Relaxed structures: LaZnAl

In LaZnAl, every La atom was replaced by Ca or Lu. Each began in the structure of LaZnAl, and the atoms and the lattice relaxed within its symmetry.

LaZnAl (Imma), relaxed in r2SCAN (our DFT code):
{"group": "Imma", "cell": {"a": 5.63, "b": 5.726, "c": 8.025}, "sites": [["Al", "4a", 0, 0, 0], ["La", "4e", 0, 0.25, 0.3685], ["Zn", "4d", 0.25, 0.25, 0.75]]}

LaZnAl (Imma), relaxed in PBEsol (our DFT code):
{"group": "Imma", "cell": {"a": 5.566, "b": 5.666, "c": 7.934}, "sites": [["Al", "4a", 0, 0, 0], ["La", "4e", 0, 0.25, 0.3686], ["Zn", "4d", 0.25, 0.25, 0.75]]}

LaZnAl (Imma), relaxed in LDA (VASP):
{"group": "Imma", "cell": {"a": 5.516, "b": 5.611, "c": 7.853}, "sites": [["Al", "4a", 0, 0, 0], ["La", "4e", 0, 0.25, 0.3689], ["Zn", "4d", 0.25, 0.25, 0.75]]}

LaZnAl (Imma), relaxed in SCAN+rVV10 (VASP):
{"group": "Imma", "cell": {"a": 5.614, "b": 5.671, "c": 7.972}, "sites": [["Al", "4a", 0, 0, 0], ["La", "4e", 0, 0.25, 0.3699], ["Zn", "4d", 0.25, 0.25, 0.75]]}

LaZnAl (Imma), relaxed in r2SCAN+SOC (our DFT code):
{"group": "Imma", "cell": {"a": 5.628, "b": 5.726, "c": 8.026}, "sites": [["Al", "4a", 0, 0, 0], ["La", "4e", 0, 0.25, 0.3684], ["Zn", "4d", 0.25, 0.25, 0.75]]}

CaZnAl (Imma), relaxed in PBEsol (our DFT code):
{"group": "Imma", "cell": {"a": 5.535, "b": 5.548, "c": 7.751}, "sites": [["Al", "4d", 0.25, 0.25, 0.75], ["Ca", "4e", 0, 0.25, 0.1252], ["Zn", "4b", 0, 0, 0.5]]}

CaZnAl (Imma), relaxed in SCAN+rVV10 (VASP):
{"group": "Imma", "cell": {"a": 5.528, "b": 5.57, "c": 7.774}, "sites": [["Al", "4d", 0.25, 0.25, 0.75], ["Ca", "4e", 0, 0.25, 0.1252], ["Zn", "4b", 0, 0, 0.5]]}

CaZnAl (Imma), relaxed in r2SCAN+SOC (our DFT code):
{"group": "Imma", "cell": {"a": 5.559, "b": 5.595, "c": 7.801}, "sites": [["Al", "4d", 0.25, 0.25, 0.75], ["Ca", "4e", 0, 0.25, 0.1251], ["Zn", "4b", 0, 0, 0.5]]}

LuZnAl (Imma), relaxed in PBEsol (our DFT code):
{"group": "Imma", "cell": {"a": 5.304, "b": 5.417, "c": 7.547}, "sites": [["Al", "4a", 0, 0, 0], ["Lu", "4e", 0, 0.25, 0.3732], ["Zn", "4d", 0.25, 0.25, 0.75]]}

LuZnAl (Imma), relaxed in LDA (VASP):
{"group": "Imma", "cell": {"a": 5.248, "b": 5.357, "c": 7.467}, "sites": [["Al", "4a", 0, 0, 0], ["Lu", "4e", 0, 0.25, 0.3732], ["Zn", "4d", 0.25, 0.25, 0.75]]}

LuZnAl (Imma), relaxed in SCAN+rVV10 (VASP):
{"group": "Imma", "cell": {"a": 5.308, "b": 5.395, "c": 7.517}, "sites": [["Al", "4a", 0, 0, 0], ["Lu", "4e", 0, 0.25, 0.3728], ["Zn", "4d", 0.25, 0.25, 0.75]]}

LuZnAl (Imma), relaxed in r2SCAN+SOC (our DFT code):
{"group": "Imma", "cell": {"a": 5.328, "b": 5.442, "c": 7.589}, "sites": [["Al", "4a", 0, 0, 0], ["Lu", "4e", 0, 0.25, 0.373], ["Zn", "4d", 0.25, 0.25, 0.75]]}

LuZnAl (Imma), held on the lattice of LaZnAl, relaxed in r2SCAN (our DFT code):
{"group": "Imma", "cell": {"a": 5.63, "b": 5.726, "c": 8.024}, "sites": [["Al", "4a", 0, 0, 0], ["Lu", "4e", 0, 0.25, 0.3732], ["Zn", "4d", 0.25, 0.25, 0.75]]}

LuZnAl (Imma), held on the lattice of LaZnAl, relaxed in PBEsol (our DFT code):
{"group": "Imma", "cell": {"a": 5.566, "b": 5.665, "c": 7.934}, "sites": [["Al", "4a", 0, 0, 0], ["Lu", "4e", 0, 0.25, 0.3732], ["Zn", "4d", 0.25, 0.25, 0.75]]}

LuZnAl (Imma), held on the lattice of LaZnAl, relaxed in SCAN+rVV10 (VASP):
{"group": "Imma", "cell": {"a": 5.614, "b": 5.671, "c": 7.972}, "sites": [["Al", "4a", 0, 0, 0], ["Lu", "4e", 0, 0.25, 0.3745], ["Zn", "4d", 0.25, 0.25, 0.75]]}

LuZnAl (Imma), held on the lattice of LaZnAl, relaxed in r2SCAN+SOC (our DFT code):
{"group": "Imma", "cell": {"a": 5.628, "b": 5.726, "c": 8.026}, "sites": [["Al", "4a", 0, 0, 0], ["Lu", "4e", 0, 0.25, 0.3732], ["Zn", "4d", 0.25, 0.25, 0.75]]}
